Relaxed structures: PbTiO3

In PbTiO3, every Pb atom was replaced by Ge or Ba. Each began in the structure of PbTiO3, and the atoms and the lattice relaxed within its symmetry.

BaTiO3 (P4mm), held on the lattice of PbTiO3, relaxed in PBEsol (GPAW):
{"group": "P4mm", "cell": {"a": 3.874, "c": 4.21}, "sites": [["Ba", "1a", 0, 0, 0.0565], ["O", "1b", 0.5, 0.5, 0.0084], ["O", "2c", 0, 0.5, 0.5252], ["Ti", "1b", 0.5, 0.5, 0.5748]]}
